Crystal record: Hf2Zr3Cu (P4/mmm)

Hf2Zr3Cu was modelled from Hf2Zr3Zn (P4/mmm) by replacing Zn by Cu.

Our DFT code relaxed the cell in r2SCAN, with our DFT code's soft PAW datasets, plane waves to 500 eV, Gaussian smearing of 0.1 eV. A copy was also relaxed with PBEsol (our DFT code).

Computing times, on virtual CPUs of a shared AMD EPYC server
Method | k-points | One run
r2SCAN (our DFT code) | 12×12×3 | 66 s on 1 CPU
PBEsol (our DFT code) | 12×12×3 | 37 s on 1 CPU
rSCAN (VASP) | 12×12×3 | not given
HSE06 (our DFT code) | 10×10×3 | 50 s on 6 CPUs
HSE12s+SOC (our DFT code) | 10×10×3 | 2.9 min on 16 CPUs
One run is the wall time to compute the 6-atom cell from scratch, at fixed geometry with those k-points, plus any analysis of its bands, orbitals and charges, which differs between methods.

The plasma energy is the unscreened one, from the bands' slopes on the Fermi surface, which was sampled on a fine grid of its own, and not on the k-mesh. It is not the plasmon's energy, which is shifted by transitions between bands. Among metals that have been measured, Drude fits to optical data mostly come within 10% of such values for simple and noble metals. They are up to about 40% lower for transition metals and their compounds, and lower still for strongly correlated ones. The mean over directions is a root mean square. Spin-orbit coupling can matter with Hf: in tests on metals with 5d elements, it lowered the plasma energy by 5% typically and 17% at most. The resistivity is only the part that phonons cause in a perfect, ordered crystal, by the Boltzmann equation with harmonic phonons and no thermal expansion. In tests, half of 74 compounds measured 1.1 to 2 times r2SCAN's value, or 1.2 to 2.1 times PBEsol's, in part from their defects. A quarter measured more, carbides often several times as much, and a few about a third less than was computed. Spin-orbit coupling is left out, and can matter with Hf: in tests with Ta, W, Re, Ir and Pt, leaving it out put the resistivity 4 to 36% low. With a mean free path under about 3 nm a real metal's resistivity begins to saturate. That is left out, and may be why PBEsol puts titanium's and vanadium's about 25% high. Vanadium's is 60% high in r2SCAN, which makes its coupling too strong. The mean over directions is the inverse of the mean conductivity, and is near a polycrystal's value.

The crystal is tetragonal (P4/mmm). Its primitive cell in fractional coordinates:
a, b, c = 3.18, 3.18, 12.454 Å; α, β, γ = 90°, 90°, 90°
Cu 0 0 0.5
Zr 0.5 0.5 0
Zr 0.5 0.5 0.3587
Zr 0.5 0.5 0.6413
Hf 0 0 0.184
Hf 0 0 0.816

Formation energy (eV/atom): r2SCAN gives −0.035, PBEsol gives −0.048
Volume per atom (Å³): r2SCAN gives 20.99, PBEsol gives 20.21
Resistivity from phonons at 300 K (mean over directions), in μΩ cm: r2SCAN gives 59.1, PBEsol gives 56.7
Drude plasma energy (mean over directions), in eV: r2SCAN gives 4.00, PBEsol gives 4.10

It has no band gap in r2SCAN, and the states at the Fermi level are mainly Zr d and Hf d. It has none in HSE06 or HSE12s+SOC either.

At 0 K, r2SCAN finds no imaginary vibration in a supercell of 192 atoms.